Computed properties of YZn3Cu2 (Cmmm)

This crystal was derived from YFe5 (P6/mmm) by replacing Fe by Co, then replacing 60% of the Co by Zn in an ordered pattern, then replacing Co by Cu.

How was it computed?
We optimised the atoms and lattice with plane-wave r2SCAN, keeping the symmetry. For comparison we relaxed it with the hybrid HSE06, PBEsol and the machine-learned potential PET-OMat-S.

Computing times, on virtual CPUs of a shared AMD EPYC server
Method | k-points | One run
r2SCAN | 8×8×9 | 53 s on 1 CPU
PBEsol | 8×8×9 | 37 s on 1 CPU
r2SCAN+rVV10 | 8×8×9 | 43 s on 1 CPU
HSE06 | 7×7×7 | 58 s on 4 CPUs
PET-OMat-S | n/a | under 1 s on 1 CPU
One run is the wall time to compute the 6-atom cell from scratch, at fixed geometry with those k-points, plus any analysis of its bands, orbitals and charges, which differs between methods.

HSE06 tends to make a metal's bands too wide and its moments too large, so a GGA is often nearer to measurement. The density of states is a broadened average over interpolated bands, and can be 20% or more from the value at the Fermi level itself.

Where are the atoms?
The crystal is orthorhombic (Cmmm). Its primitive cell in fractional coordinates:
a, b, c = 5.181, 5.096, 4.099 Å; α, β, γ = 90°, 90°, 119.46°
Zn 0.3475 0.6737 0
Zn 0.6525 0.3263 0
Zn 0 0.5 0.5
Cu 0.5 0 0.5
Cu 0.5 0.5 0.5
Y 0 0 0

What is known of its stability?
At 0 K, r2SCAN finds no imaginary vibration at the zone centre.

What does the calculation predict?
Property | r2SCAN | HSE06 | PBEsol | PET-OMat-S
Formation energy (eV/atom) | −0.303 | −0.285 | −0.284 | −0.281
Volume per atom (Å³) | 15.71 | 16.36 | 15.40 | 16.20
Bulk modulus (GPa) | n/a | 88 | 106 | 88
Density of states at E_F (states/eV per atom) | 0.46 | 0.40 | 0.48 | n/a
Shear modulus (GPa) | n/a | n/a | 50 | 41
Debye temperature from elasticity (K) | n/a | n/a | 346 | 316
Highest phonon at Γ (cm⁻¹) | 252 | 241 | 257 | 240

It has no band gap in r2SCAN. It has none in HSE06 either.